Relaxed structures: Mg2HfBiO6

In Mg2HfBiO6, every Bi atom was replaced by P, As or Sb. Each began in the structure of Mg2HfBiO6, and the atoms and the lattice relaxed within its symmetry.

Mg2HfBiO6 (R3), unstable to distortion according to a learned potential, relaxed in PBEsol (VASP):
{"group": "R3", "cell": {"a": 5.367, "c": 14.348}, "sites": [["Bi", "3a", 0, 0, 0.0004], ["Hf", "3a", 0, 0, 0.4953], ["Mg", "3a", 0, 0, 0.2843], ["Mg", "3a", 0, 0, 0.7886], ["O", "9b", 0.0243, 0.6677, 0.5548], ["O", "9b", 0.0283, 0.3003, 0.3921]]}

Mg2HfBiO6 (R3), unstable to distortion according to a learned potential, relaxed in rMS-RPBEl (VASP):
{"group": "R3", "cell": {"a": 5.419, "c": 14.56}, "sites": [["Bi", "3a", 0, 0, 0.0005], ["Hf", "3a", 0, 0, 0.5051], ["Mg", "3a", 0, 0, 0.2113], ["Mg", "3a", 0, 0, 0.7154], ["O", "9b", 0.0036, 0.6903, 0.112], ["O", "9b", 0.0588, 0.367, 0.2741]]}

Mg2HfPO6 (R3), unstable to distortion according to a learned potential, relaxed in PBEsol (VASP):
{"group": "R3", "cell": {"a": 5.132, "c": 14.471}, "sites": [["Hf", "3a", 0, 0, 0.5061], ["Mg", "3a", 0, 0, 0.198], ["Mg", "3a", 0, 0, 0.7225], ["O", "9b", 0.0068, 0.688, 0.1139], ["O", "9b", 0.0586, 0.3551, 0.6115], ["P", "3a", 0, 0, 0.9877]]}

Mg2HfAsO6 (R3), unstable to distortion according to a learned potential, relaxed in PBEsol (VASP):
{"group": "R3", "cell": {"a": 5.187, "c": 13.978}, "sites": [["As", "3a", 0, 0, 0.9924], ["Hf", "3a", 0, 0, 0.4941], ["Mg", "3a", 0, 0, 0.2843], ["Mg", "3a", 0, 0, 0.7841], ["O", "9b", 0.0371, 0.3487, 0.0578], ["O", "9b", 0.0389, 0.677, 0.5604]]}

Mg2HfAsO6 (R3), unstable to distortion according to a learned potential, relaxed in rMS-RPBEl (VASP):
{"group": "R3", "cell": {"a": 5.233, "c": 14.216}, "sites": [["As", "3a", 0, 0, 0.0048], ["Hf", "3a", 0, 0, 0.505], ["Mg", "3a", 0, 0, 0.2132], ["Mg", "3a", 0, 0, 0.7159], ["O", "9b", 0.0111, 0.7019, 0.1079], ["O", "9b", 0.0121, 0.3706, 0.2759]]}

Mg2HfSbO6 (R3), unstable to distortion according to a learned potential, relaxed in PBEsol (VASP):
{"group": "R3", "cell": {"a": 5.303, "c": 14.202}, "sites": [["Hf", "3a", 0, 0, 0.5058], ["Mg", "3a", 0, 0, 0.215], ["Mg", "3a", 0, 0, 0.7154], ["O", "9b", 0.0062, 0.6994, 0.1086], ["O", "9b", 0.0417, 0.3683, 0.2746], ["Sb", "3a", 0, 0, 0.0048]]}

Mg2HfSbO6 (R3), unstable to distortion according to a learned potential, relaxed in rMS-RPBEl (VASP):
{"group": "R3", "cell": {"a": 5.35, "c": 14.391}, "sites": [["Hf", "3a", 0, 0, 0.5059], ["Mg", "3a", 0, 0, 0.2149], ["Mg", "3a", 0, 0, 0.7151], ["O", "9b", 0.0084, 0.699, 0.1088], ["O", "9b", 0.0394, 0.3691, 0.2743], ["Sb", "3a", 0, 0, 0.0053]]}
